Crystal record: C5Ge3Si2 (Cm)

This crystal was modelled from Sn5Ge3Si2 (Cm; itself made from Ge by substitution) by replacing Sn by C.

Structure relaxed by PBE in the program GPAW. Relaxed separately: the machine-learned potential PET-MAD-S 1.6.

Computing times, on virtual CPUs of a shared server
Method | k-points | One run
PBE (GPAW) | 8×8×8 | 4.5 min on 4 CPUs
PET-MAD-S 1.6 | n/a | under 1 s on 1 CPU
One run is the wall time to compute the 10-atom cell from scratch, at fixed geometry with those k-points, plus any analysis of its bands, orbitals and charges, which differs between methods.

The formation energy's elemental references include diamond-cubic C.

Monoclinic, Cm (No. 8), with a = 10.641 Å, b = 3.200 Å, c = 7.892 Å, β = 118.6°
Si 2a (0.8035, 0, 0.226), 2a (0.5961, 0, 0.407)
Ge 2a (0.0266, 0, 0.007), 2a (0.4001, 0, 0.610), 2a (0.7767, 0, 0.910)
C 2a (0.6135, 0, 0.179), 2a (0.4010, 0, 0.355), 2a (0.1851, 0, 0.557), 2a (0.0238, 0, 0.748), 2a (0.1736, 0, 0.751)

Property | PBE | PET-MAD-S 1.6
Band gap (eV) | 0.31 | n/a
Formation energy (eV/atom) | 0.297 | 0.284
Volume per atom (Å³) | 11.79 | 11.41
Bulk modulus (GPa) | n/a | 185
Harmonic-mean electron mass (m_e) | 0.334 | n/a
Harmonic-mean hole mass (m_e) | 0.37 | n/a

In PBE the gap is indirect; the valence edge is mainly C p and Ge p.

At 0 K, PET-MAD-S 1.6 finds no imaginary vibration in a supercell of 80 atoms. In PBE it is unstable against its elements.